Relaxed structures: LiHfIrSn

In LiHfIrSn, every Hf atom was replaced by Ti or Zr. Each began in the structure of LiHfIrSn, and the atoms and the lattice relaxed within its symmetry.

LiHfIrSn (F-43m), relaxed in PBEsol (VASP):
{"group": "F-43m", "cell": {"a": 6.386}, "sites": [["Hf", "4c", 0.25, 0.25, 0.25], ["Ir", "4b", 0, 0, 0.5], ["Li", "4a", 0, 0, 0], ["Sn", "4d", 0.25, 0.25, 0.75]]}

LiHfIrSn (F-43m), relaxed in LDA (GPAW):
{"group": "F-43m", "cell": {"a": 6.335}, "sites": [["Hf", "4c", 0.25, 0.25, 0.25], ["Ir", "4b", 0, 0, 0.5], ["Li", "4a", 0, 0, 0], ["Sn", "4d", 0.25, 0.25, 0.75]]}

LiHfIrSn (F-43m), relaxed in HSE06 (VASP):
{"group": "F-43m", "cell": {"a": 6.399}, "sites": [["Hf", "4c", 0.25, 0.25, 0.25], ["Ir", "4b", 0, 0, 0.5], ["Li", "4a", 0, 0, 0], ["Sn", "4d", 0.25, 0.25, 0.75]]}

LiHfIrSn (F-43m), relaxed in BLYP (SIESTA):
{"group": "F-43m", "cell": {"a": 6.555}, "sites": [["Hf", "4c", 0.25, 0.25, 0.25], ["Ir", "4b", 0, 0, 0.5], ["Li", "4a", 0, 0, 0], ["Sn", "4d", 0.25, 0.25, 0.75]]}

LiTiIrSn (F-43m), relaxed in BLYP (SIESTA):
{"group": "F-43m", "cell": {"a": 6.409}, "sites": [["Ir", "4b", 0, 0, 0.5], ["Li", "4a", 0, 0, 0], ["Sn", "4d", 0.25, 0.25, 0.75], ["Ti", "4c", 0.25, 0.25, 0.25]]}

LiZrIrSn (F-43m), relaxed in PBEsol (VASP):
{"group": "F-43m", "cell": {"a": 6.418}, "sites": [["Ir", "4b", 0, 0, 0.5], ["Li", "4a", 0, 0, 0], ["Sn", "4d", 0.25, 0.25, 0.75], ["Zr", "4c", 0.25, 0.25, 0.25]]}

LiZrIrSn (F-43m), relaxed in LDA (GPAW):
{"group": "F-43m", "cell": {"a": 6.36}, "sites": [["Ir", "4b", 0, 0, 0.5], ["Li", "4a", 0, 0, 0], ["Sn", "4d", 0.25, 0.25, 0.75], ["Zr", "4c", 0.25, 0.25, 0.25]]}

LiZrIrSn (F-43m), relaxed in HSE06 (VASP):
{"group": "F-43m", "cell": {"a": 6.433}, "sites": [["Ir", "4b", 0, 0, 0.5], ["Li", "4a", 0, 0, 0], ["Sn", "4d", 0.25, 0.25, 0.75], ["Zr", "4c", 0.25, 0.25, 0.25]]}

LiZrIrSn (F-43m), relaxed in BLYP (SIESTA):
{"group": "F-43m", "cell": {"a": 6.588}, "sites": [["Ir", "4b", 0, 0, 0.5], ["Li", "4a", 0, 0, 0], ["Sn", "4d", 0.25, 0.25, 0.75], ["Zr", "4c", 0.25, 0.25, 0.25]]}

LiTiIrSn (F-43m), held on the lattice of LiHfIrSn, relaxed in PBEsol (VASP):
{"group": "F-43m", "cell": {"a": 6.386}, "sites": [["Ir", "4b", 0, 0, 0.5], ["Li", "4a", 0, 0, 0], ["Sn", "4d", 0.25, 0.25, 0.75], ["Ti", "4c", 0.25, 0.25, 0.25]]}

LiTiIrSn (F-43m), held on the lattice of LiHfIrSn, relaxed in HSE06 (VASP):
{"group": "F-43m", "cell": {"a": 6.399}, "sites": [["Ir", "4b", 0, 0, 0.5], ["Li", "4a", 0, 0, 0], ["Sn", "4d", 0.25, 0.25, 0.75], ["Ti", "4c", 0.25, 0.25, 0.25]]}

LiTiIrSn (F-43m), held on the lattice of LiHfIrSn, relaxed in BLYP (SIESTA):
{"group": "F-43m", "cell": {"a": 6.555}, "sites": [["Ir", "4b", 0, 0, 0.5], ["Li", "4a", 0, 0, 0], ["Sn", "4d", 0.25, 0.25, 0.75], ["Ti", "4c", 0.25, 0.25, 0.25]]}
